Relaxed structures: Si5C3Ge2

In Si5C3Ge2 at 2.5 GPa, every Si atom was replaced by Sn or Pb. Each began in the structure of Si5C3Ge2, and the atoms and the lattice relaxed at 2.5 GPa within its symmetry.

Sn5C3Ge2 (R3m), at 2.5 GPa, relaxed in PBEsol (VASP):
{"group": "R3m", "cell": {"a": 3.494, "c": 55.184}, "sites": [["C", "3a", 0, 0, 0.2008], ["C", "3a", 0, 0, 0.5867], ["C", "3a", 0, 0, 0.8147], ["Ge", "3a", 0, 0, 0.4188], ["Ge", "3a", 0, 0, 0.9939], ["Sn", "3a", 0, 0, 0.0478], ["Sn", "3a", 0, 0, 0.2399], ["Sn", "3a", 0, 0, 0.4674], ["Sn", "3a", 0, 0, 0.6261], ["Sn", "3a", 0, 0, 0.8538]]}

Pb5C3Ge2 (R3m), at 2.5 GPa, relaxed in PBEsol (VASP):
{"group": "R3m", "cell": {"a": 3.633, "c": 57.1}, "sites": [["C", "3a", 0, 0, 0.1861], ["C", "3a", 0, 0, 0.4124], ["C", "3a", 0, 0, 0.7994], ["Ge", "3a", 0, 0, 0.0045], ["Ge", "3a", 0, 0, 0.5823], ["Pb", "3a", 0, 0, 0.1467], ["Pb", "3a", 0, 0, 0.3726], ["Pb", "3a", 0, 0, 0.534], ["Pb", "3a", 0, 0, 0.7598], ["Pb", "3a", 0, 0, 0.952]]}
